Relaxed structures: Pb7HgTe8

In Pb7HgTe8, one Pb atom in 14 (site 2 of 4) was replaced by Al or Sb. All runs used one cell of 32 atoms, in which the atoms and the lattice relaxed.

Pb7HgTe8 (Pmmm), relaxed in LDA (CP2K):
{"group": "Pmmm", "cell": {"a": 4.47, "b": 6.323, "c": 17.782}, "sites": [["Hg", "1g", 0, 0.5, 0.5], ["Pb", "1e", 0, 0.5, 0], ["Pb", "2r", 0, 0.5, 0.2547], ["Pb", "2s", 0.5, 0, 0.1262], ["Pb", "2s", 0.5, 0, 0.3773], ["Te", "1a", 0, 0, 0], ["Te", "1c", 0, 0, 0.5], ["Te", "2q", 0, 0, 0.2512], ["Te", "2t", 0.5, 0.5, 0.1273], ["Te", "2t", 0.5, 0.5, 0.3837]]}

Al substituting for Pb (site 2 of 4) in Pb7HgTe8 (Pmmm), 1 in 14, relaxed in r2SCAN (our DFT code):
32
Lattice="4.5403 6.4412 0 4.5403 -6.4412 0 -4.5403 0 -18.3797" pbc="T T T"
Pb 0 -3.221 -18.347
Pb 0 3.221 -18.347
Te -4.3 0 -18.093
Te -0.24 0 -18.093
Te 2.27 -3.445 -16.067
Al -2.27 0 -16.074
Pb 2.27 0 -16.065
Te 2.27 3.445 -16.067
Te -0.248 0 -14.049
Te 4.788 0 -14.049
Pb 0 -3.221 -13.695
Pb 0 3.221 -13.695
Pb -2.27 0 -11.515
Te 2.27 -3.207 -11.427
Pb 2.27 0 -11.431
Te 2.27 3.207 -11.427
Hg 0 -3.221 -9.19
Te 0.038 0 -9.238
Te 4.503 0 -9.238
Hg 0 3.221 -9.19
Te 2.27 -3.22 -6.97
Pb 2.27 0 -6.969
Te 2.27 3.22 -6.97
Pb 6.81 0 -6.924
Pb 4.54 -3.221 -4.692
Pb 4.54 3.221 -4.692
Te -0.044 0 -4.556
Te 4.584 0 -4.556
Pb 6.81 0 -2.354
Te 2.27 -3.233 -2.302
Pb 2.27 0 -2.252
Te 2.27 3.233 -2.302

Al substituting for Pb (site 2 of 4) in Pb7HgTe8 (Pmmm), 1 in 14, relaxed in PBEsol (our DFT code):
32
Lattice="4.4635 6.3528 0 4.4635 -6.3528 0 -4.4635 0 -18.0956" pbc="T T T"
Pb 0 -3.176 -18.074
Pb 0 3.176 -18.074
Te -4.253 0 -17.846
Te -0.211 0 -17.846
Te 2.232 -3.412 -15.807
Al -2.232 0 -15.826
Pb 2.232 0 -15.813
Te 2.232 3.412 -15.807
Te -0.225 0 -13.803
Te 4.688 0 -13.803
Pb 0 -3.176 -13.47
Pb 0 3.176 -13.47
Pb 2.232 0 -11.354
Pb -2.232 0 -11.294
Te 2.232 -3.163 -11.2
Te 2.232 3.163 -11.2
Te 0.054 0 -9.099
Te 4.409 0 -9.099
Hg 0 -3.176 -9.044
Hg 0 3.176 -9.044
Te 2.232 -3.177 -6.907
Pb 6.695 0 -6.863
Te 2.232 3.177 -6.907
Pb 2.232 0 -6.805
Pb 4.464 -3.176 -4.628
Pb 4.464 3.176 -4.628
Te -0.058 0 -4.484
Te 4.522 0 -4.484
Te 2.232 -3.188 -2.282
Pb 2.232 0 -2.258
Te 2.232 3.188 -2.282
Pb 6.695 0 -2.219

Al substituting for Pb (site 2 of 4) in Pb7HgTe8 (Pmmm), 1 in 14, relaxed in LDA (CP2K):
32
Lattice="4.4131 6.2705 0 4.4131 -6.2705 0 -4.4131 0 -17.8686" pbc="T T T"
Pb 0 -3.135 -17.847
Pb 0 3.135 -17.847
Te -4.228 0 -17.646
Te -0.185 0 -17.646
Te 2.207 -3.344 -15.618
Al -2.207 0 -15.633
Pb 2.207 0 -15.619
Te 2.207 3.344 -15.618
Te -0.201 0 -13.611
Te 4.614 0 -13.611
Pb 0 -3.135 -13.307
Pb 0 3.135 -13.307
Pb -2.207 0 -11.164
Pb 2.207 0 -11.207
Te 2.207 -3.123 -11.081
Te 2.207 3.123 -11.081
Te 0.045 0 -8.981
Te 4.368 0 -8.981
Hg 4.413 -3.135 -8.927
Hg 4.413 3.135 -8.927
Te 2.207 -3.136 -6.797
Pb 6.62 0 -6.756
Te 2.207 3.136 -6.797
Pb 2.207 0 -6.723
Pb 4.413 -3.135 -4.554
Pb 4.413 3.135 -4.554
Te -0.047 0 -4.433
Te 4.46 0 -4.433
Te 2.207 -3.145 -2.246
Pb 2.207 0 -2.228
Pb 6.62 0 -2.206
Te 2.207 3.145 -2.246

Sb substituting for Pb (site 2 of 4) in Pb7HgTe8 (Pmmm), 1 in 14, relaxed in r2SCAN (our DFT code):
32
Lattice="4.5536 6.4556 0 4.5536 -6.4556 0 -4.5536 0 -18.5007" pbc="T T T"
Te -4.482 0 -18.415
Te -0.071 0 -18.415
Te 2.277 -3.331 -16.184
Sb -2.277 0 -16.162
Pb 2.277 0 -16.179
Te 2.277 3.331 -16.184
Te -0.087 0 -13.973
Te 4.641 0 -13.973
Pb 0 -3.228 -13.74
Pb 0 3.228 -13.74
Te 2.277 -3.219 -11.504
Pb -2.277 0 -11.512
Pb 2.277 0 -11.486
Te 2.277 3.219 -11.504
Te 0.022 0 -9.274
Te 4.532 0 -9.274
Hg 4.554 -3.228 -9.225
Hg 4.554 3.228 -9.225
Te 2.277 -3.227 -7.004
Pb 2.277 0 -6.971
Pb 6.83 0 -6.966
Te 2.277 3.227 -7.004
Pb 4.554 -3.228 -4.742
Pb 4.554 3.228 -4.742
Te -0.025 0 -4.62
Te 4.579 0 -4.62
Te 2.277 -3.235 -2.328
Pb 2.277 0 -2.33
Pb 6.83 0 -2.344
Te 2.277 3.235 -2.328
Pb 4.554 -3.228 -0.021
Pb 4.554 3.228 -0.021

Sb substituting for Pb (site 2 of 4) in Pb7HgTe8 (Pmmm), 1 in 14, relaxed in PBEsol (our DFT code):
32
Lattice="4.4852 6.3767 0 4.4852 -6.3767 0 -4.4852 0 -18.1855" pbc="T T T"
Te -4.414 0 -18.103
Te -0.071 0 -18.103
Te 2.243 -3.271 -15.886
Sb -2.243 0 -15.89
Pb 2.243 0 -15.9
Te 2.243 3.271 -15.886
Te -0.08 0 -13.718
Te 4.565 0 -13.718
Pb 0 -3.188 -13.508
Pb 0 3.188 -13.508
Pb -2.243 0 -11.312
Pb 2.243 0 -11.34
Te 2.243 -3.181 -11.245
Te 2.243 3.181 -11.245
Hg 4.485 -3.188 -9.078
Te 0.027 0 -9.115
Te 4.458 0 -9.115
Hg 4.485 3.188 -9.078
Te 2.243 -3.188 -6.942
Pb 6.728 0 -6.875
Te 2.243 3.188 -6.942
Pb 2.243 0 -6.839
Pb 4.485 -3.188 -4.665
Pb 4.485 3.188 -4.665
Te -0.03 0 -4.541
Te 4.515 0 -4.541
Te 2.243 -3.195 -2.304
Pb 2.243 0 -2.303
Pb 6.728 0 -2.27
Te 2.243 3.195 -2.304
Pb 4.485 -3.188 -0.015
Pb 4.485 3.188 -0.015

Sb substituting for Pb (site 2 of 4) in Pb7HgTe8 (Pmmm), 1 in 14, relaxed in LDA (CP2K):
32
Lattice="4.4357 6.2955 0 4.4357 -6.2955 0 -4.4357 0 -17.9374" pbc="T T T"
Te -4.388 0 -17.88
Te -0.048 0 -17.88
Te 2.218 -3.198 -15.677
Sb -2.218 0 -15.677
Pb 2.218 0 -15.683
Te 2.218 3.198 -15.677
Te -0.056 0 -13.509
Te 4.491 0 -13.509
Pb 0 -3.148 -13.337
Pb 0 3.148 -13.337
Pb -2.218 0 -11.166
Pb 2.218 0 -11.178
Te 2.218 -3.141 -11.11
Te 2.218 3.141 -11.11
Hg 4.436 -3.148 -8.956
Te 0.018 0 -8.986
Te 4.417 0 -8.986
Hg 4.436 3.148 -8.956
Te 2.218 -3.147 -6.83
Pb 6.654 0 -6.763
Te 2.218 3.147 -6.83
Pb 2.218 0 -6.741
Pb 4.436 -3.148 -4.588
Pb 4.436 3.148 -4.588
Te -0.02 0 -4.483
Te 4.456 0 -4.483
Te 2.218 -3.154 -2.267
Pb 2.218 0 -2.263
Pb 6.654 0 -2.252
Te 2.218 3.154 -2.267
Pb 4.436 -3.148 -0.013
Pb 4.436 3.148 -0.013
